Relaxed structures: Ca3SbPO8

In Ca3SbPO8, every Sb atom was replaced by As or Bi. Each began in the structure of Ca3SbPO8, and the atoms and the lattice relaxed within its symmetry.

Ca3SbPO8 (R3m), unstable to distortion according to a learned potential, relaxed in PBEsol (GPAW):
{"group": "R3m", "cell": {"a": 5.582, "c": 18.709}, "sites": [["Ca", "3a", 0, 0, 0.1968], ["Ca", "3a", 0, 0, 0.8028], ["Ca", "3a", 0, 0, 0.9974], ["O", "3a", 0, 0, 0.3085], ["O", "3a", 0, 0, 0.6802], ["O", "9b", 0.0255, 0.5127, 0.2354], ["O", "9b", 0.0328, 0.5164, 0.7684], ["P", "3a", 0, 0, 0.5969], ["Sb", "3a", 0, 0, 0.4059]]}

Ca3AsPO8 (R3m), held on the lattice of Ca3SbPO8, relaxed in PBEsol (GPAW):
{"group": "R3m", "cell": {"a": 5.582, "c": 18.71}, "sites": [["As", "3a", 0, 0, 0.5949], ["Ca", "3a", 0, 0, 0.0022], ["Ca", "3a", 0, 0, 0.2009], ["Ca", "3a", 0, 0, 0.8007], ["O", "3a", 0, 0, 0.3204], ["O", "3a", 0, 0, 0.685], ["O", "9b", 0.1696, 0.3392, 0.5665], ["O", "9b", 0.1788, 0.3577, 0.0977], ["P", "3a", 0, 0, 0.4034]]}
